Relaxed structures: Ru4GeSi3

One point defect at a time was put into Ru4GeSi3: Ge vacancy; Ru vacancy (next to 1 Ge, 6 Ru and 6 Si). The perfect cell has 32 atoms. Its lattice was held, and the atoms relaxed.

A neutral Ge vacancy in Ru4GeSi3 (R3), 32-atom cell, relaxed in PBE (GPAW):
{"group": "R3", "cell": {"a": 13.458, "c": 8.345}, "sites": [["Ge", "9b", 0.1653, 0.8319, 0.9925], ["Ru", "3a", 0, 0, 0.3633], ["Ru", "9b", 0.0004, 0.6291, 0.8742], ["Ru", "9b", 0.005, 0.1228, 0.8761], ["Ru", "9b", 0.0433, 0.2104, 0.2119], ["Ru", "9b", 0.1645, 0.3345, 0.7011], ["Ru", "9b", 0.1706, 0.459, 0.212], ["Si", "9b", 0.0524, 0.8638, 0.4567], ["Si", "9b", 0.0584, 0.3581, 0.4477], ["Si", "9b", 0.1356, 0.1089, 0.1152], ["Si", "9b", 0.1468, 0.6949, 0.4378]]}

A neutral Ru vacancy (next to 1 Ge, 6 Ru and 6 Si) in Ru4GeSi3 (R3), 32-atom cell, relaxed in PBE (GPAW):
{"group": "R3", "cell": {"a": 13.458, "c": 8.345}, "sites": [["Ge", "3a", 0, 0, 0.6372], ["Ge", "9b", 0.1666, 0.3354, 0.995], ["Ru", "9b", 0.0019, 0.125, 0.8765], ["Ru", "9b", 0.0403, 0.7064, 0.2097], ["Ru", "9b", 0.0423, 0.2076, 0.2105], ["Ru", "9b", 0.1647, 0.3336, 0.7027], ["Ru", "9b", 0.1747, 0.4642, 0.2163], ["Si", "9b", 0.0501, 0.8634, 0.4467], ["Si", "9b", 0.0559, 0.3549, 0.4459], ["Si", "9b", 0.1348, 0.1086, 0.1147], ["Si", "9b", 0.1414, 0.696, 0.4468]]}
